Relaxed structures: WVS2Se2

Biaxial strain was applied to WVS2Se2 in the (0001) plane. Positive strain is tensile. The atoms and the rest of the lattice relaxed, so that the only stress is the imposed one.

WVS2Se2 (P3m1), -2% biaxial strain in the (0001) plane, spin-polarized, relaxed in PBE+D3(BJ) (GPAW):
{"group": "P3m1", "cell": {"a": 3.151, "c": 12.323}, "sites": [["S", "1b", "1/3", "2/3", 0.3887], ["S", "1c", "2/3", "1/3", 0.6197], ["Se", "1b", "1/3", "2/3", 0.1203], ["Se", "1c", "2/3", "1/3", 0.8727], ["V", "1b", "1/3", "2/3", 0.7365], ["W", "1c", "2/3", "1/3", 0.2621]]}

WVS2Se2 (P3m1), -1% biaxial strain in the (0001) plane, spin-polarized, relaxed in PBE+D3(BJ) (GPAW):
{"group": "P3m1", "cell": {"a": 3.183, "c": 12.275}, "sites": [["S", "1b", "1/3", "2/3", 0.388], ["S", "1c", "2/3", "1/3", 0.6202], ["Se", "1b", "1/3", "2/3", 0.1206], ["Se", "1c", "2/3", "1/3", 0.8726], ["V", "1b", "1/3", "2/3", 0.7367], ["W", "1c", "2/3", "1/3", 0.2619]]}

WVS2Se2 (P3m1), +1% biaxial strain in the (0001) plane, spin-polarized, relaxed in PBE+D3(BJ) (GPAW):
{"group": "P3m1", "cell": {"a": 3.248, "c": 12.183}, "sites": [["S", "1b", "1/3", "2/3", 0.3866], ["S", "1c", "2/3", "1/3", 0.6213], ["Se", "1b", "1/3", "2/3", 0.1211], ["Se", "1c", "2/3", "1/3", 0.8725], ["V", "1b", "1/3", "2/3", 0.7371], ["W", "1c", "2/3", "1/3", 0.2615]]}

WVS2Se2 (P3m1), +2% biaxial strain in the (0001) plane, spin-polarized, relaxed in PBE+D3(BJ) (GPAW):
{"group": "P3m1", "cell": {"a": 3.28, "c": 12.137}, "sites": [["S", "1b", "1/3", "2/3", 0.3859], ["S", "1c", "2/3", "1/3", 0.6218], ["Se", "1b", "1/3", "2/3", 0.1214], ["Se", "1c", "2/3", "1/3", 0.8724], ["V", "1b", "1/3", "2/3", 0.7372], ["W", "1c", "2/3", "1/3", 0.2613]]}

WVS2Se2 (P3m1), +2% biaxial strain in the (0001) plane, other dimensions held, spin-polarized, relaxed in PBE+D3(BJ) (GPAW):
{"group": "P3m1", "cell": {"a": 3.28, "c": 12.229}, "sites": [["S", "1b", "1/3", "2/3", 0.3851], ["S", "1c", "2/3", "1/3", 0.6224], ["Se", "1b", "1/3", "2/3", 0.1224], ["Se", "1c", "2/3", "1/3", 0.8715], ["V", "1b", "1/3", "2/3", 0.7372], ["W", "1c", "2/3", "1/3", 0.2614]]}
